Relaxed structures: InNbP2O8

Hydrostatic pressure was applied to InNbP2O8. The atoms and the lattice relaxed at each pressure.

InNbP2O8 (C2/m), unstable to distortion according to a learned potential, relaxed in r2SCAN+rVV10 (VASP):
{"group": "C2/m", "cell": {"a": 8.458, "b": 5.269, "c": 8.109, "beta": 93.63}, "sites": [["In", "2a", 0, 0, 0], ["Nb", "2c", 0, 0, 0.5], ["O", "4i", 0.1884, 0.5, 0.1192], ["O", "4i", 0.2248, 0, 0.5734], ["O", "8j", 0.0352, 0.2645, 0.3295], ["P", "4i", 0.1371, 0.5, 0.29]]}

InNbP2O8 (C2/m), at 3 GPa, relaxed in HSE06 (VASP):
{"group": "C2/m", "cell": {"a": 8.457, "b": 5.202, "c": 8.024, "beta": 93.5}, "sites": [["In", "2a", 0, 0, 0], ["Nb", "2c", 0, 0, 0.5], ["O", "4i", 0.1844, 0.5, 0.1145], ["O", "4i", 0.2183, 0, 0.5801], ["O", "8j", 0.0401, 0.2629, 0.3331], ["P", "4i", 0.1396, 0.5, 0.2885]]}

InNbP2O8 (C2/m), at 3 GPa, relaxed in PBEsol (VASP):
{"group": "C2/m", "cell": {"a": 8.319, "b": 5.223, "c": 7.75, "beta": 94.75}, "sites": [["In", "2a", 0, 0, 0], ["Nb", "2c", 0, 0, 0.5], ["O", "4i", 0.1845, 0.5, 0.1021], ["O", "4i", 0.2271, 0, 0.5722], ["O", "8j", 0.0282, 0.2614, 0.3214], ["P", "4i", 0.1322, 0.5, 0.2806]]}

InNbP2O8 (C2/m), at 3 GPa, relaxed in r2SCAN (VASP):
{"group": "C2/m", "cell": {"a": 8.271, "b": 5.23, "c": 7.84, "beta": 95.14}, "sites": [["In", "2a", 0, 0, 0], ["Nb", "2c", 0, 0, 0.5], ["O", "4i", 0.1828, 0.5, 0.1104], ["O", "4i", 0.2299, 0, 0.5693], ["O", "8j", 0.0258, 0.2629, 0.3234], ["P", "4i", 0.1297, 0.5, 0.2848]]}

InNbP2O8 (C2/m), at 3 GPa, relaxed in r2SCAN+rVV10 (VASP):
{"group": "C2/m", "cell": {"a": 8.093, "b": 5.249, "c": 7.692, "beta": 96.51}, "sites": [["In", "2a", 0, 0, 0], ["Nb", "2c", 0, 0, 0.5], ["O", "4i", 0.1819, 0.5, 0.1076], ["O", "4i", 0.2411, 0, 0.5604], ["O", "8j", 0.0132, 0.2628, 0.3134], ["P", "4i", 0.121, 0.5, 0.2812]]}

InNbP2O8 (C2/m), at 6 GPa, relaxed in HSE06 (VASP):
{"group": "C2/m", "cell": {"a": 8.144, "b": 5.195, "c": 7.724, "beta": 95.86}, "sites": [["In", "2a", 0, 0, 0], ["Nb", "2c", 0, 0, 0.5], ["O", "4i", 0.1801, 0.5, 0.1081], ["O", "4i", 0.2329, 0, 0.5664], ["O", "8j", 0.0206, 0.2623, 0.3213], ["P", "4i", 0.1257, 0.5, 0.2833]]}

InNbP2O8 (C2/m), at 6 GPa, relaxed in PBEsol (VASP):
{"group": "C2/m", "cell": {"a": 7.991, "b": 5.203, "c": 7.486, "beta": 96.74}, "sites": [["In", "2a", 0, 0, 0], ["Nb", "2c", 0, 0, 0.5], ["O", "4i", 0.1824, 0.5, 0.0967], ["O", "4i", 0.2411, 0, 0.5591], ["O", "8j", 0.01, 0.2596, 0.3088], ["P", "4i", 0.1197, 0.5, 0.2757]]}

InNbP2O8 (C2/m), at 6 GPa, relaxed in r2SCAN (VASP):
{"group": "C2/m", "cell": {"a": 7.978, "b": 5.215, "c": 7.563, "beta": 97.07}, "sites": [["In", "2a", 0, 0, 0], ["Nb", "2c", 0, 0, 0.5], ["O", "4i", 0.18, 0.5, 0.1039], ["O", "4i", 0.2423, 0, 0.5582], ["O", "8j", 0.0092, 0.2615, 0.3117], ["P", "4i", 0.118, 0.5, 0.2793]]}

InNbP2O8 (C2/m), at 6 GPa, relaxed in r2SCAN+rVV10 (VASP):
{"group": "C2/m", "cell": {"a": 7.829, "b": 5.211, "c": 7.377, "beta": 97.29}, "sites": [["In", "2a", 0, 0, 0], ["Nb", "2c", 0, 0, 0.5], ["O", "4i", 0.1846, 0.5, 0.0954], ["O", "4i", 0.2487, 0.5, 0.4459], ["O", "8j", 0.0024, 0.2593, 0.2973], ["P", "4i", 0.1143, 0.5, 0.272]]}

InNbP2O8 (C2/m), at 9 GPa, relaxed in HSE06 (VASP):
{"group": "C2/m", "cell": {"a": 7.893, "b": 5.188, "c": 7.515, "beta": 97.51}, "sites": [["In", "2a", 0, 0, 0], ["Nb", "2c", 0, 0, 0.5], ["O", "4i", 0.1776, 0.5, 0.1046], ["O", "4i", 0.2434, 0, 0.5563], ["O", "8j", 0.0062, 0.2615, 0.3127], ["P", "4i", 0.1155, 0.5, 0.28]]}

InNbP2O8 (C2/m), at 9 GPa, relaxed in PBEsol (VASP):
{"group": "C2/m", "cell": {"a": 7.76, "b": 5.177, "c": 7.286, "beta": 97.53}, "sites": [["In", "2a", 0, 0, 0], ["Nb", "2c", 0, 0, 0.5], ["O", "4i", 0.1834, 0.5, 0.0907], ["O", "4i", 0.2499, 0.5, 0.4479], ["O", "8j", 0.0004, 0.2573, 0.702], ["P", "4i", 0.113, 0.5, 0.2708]]}

InNbP2O8 (C2/m), at 9 GPa, relaxed in r2SCAN (VASP):
{"group": "C2/m", "cell": {"a": 7.768, "b": 5.188, "c": 7.342, "beta": 97.79}, "sites": [["In", "2a", 0, 0, 0], ["Nb", "2c", 0, 0, 0.5], ["O", "4i", 0.1813, 0.5, 0.0963], ["O", "4i", 0.2499, 0.5, 0.4475], ["O", "8j", 0.0001, 0.2594, 0.6992], ["P", "4i", 0.1121, 0.5, 0.2736]]}

InNbP2O8 (C2/m), at 9 GPa, relaxed in r2SCAN+rVV10 (VASP) (doubtful: it relaxed to a cell whose proportions differ from the given one's by over 8%):
{"group": "C2/m", "cell": {"a": 7.573, "b": 5.205, "c": 6.836, "beta": 91.9}, "sites": [["In", "2a", 0, 0, 0], ["Nb", "2c", 0, 0, 0.5], ["O", "4i", 0.2257, 0.5, 0.0598], ["O", "4i", 0.2386, 0.5, 0.4405], ["O", "8j", 0.0167, 0.2527, 0.2514], ["P", "4i", 0.1299, 0.5, 0.2488]]}
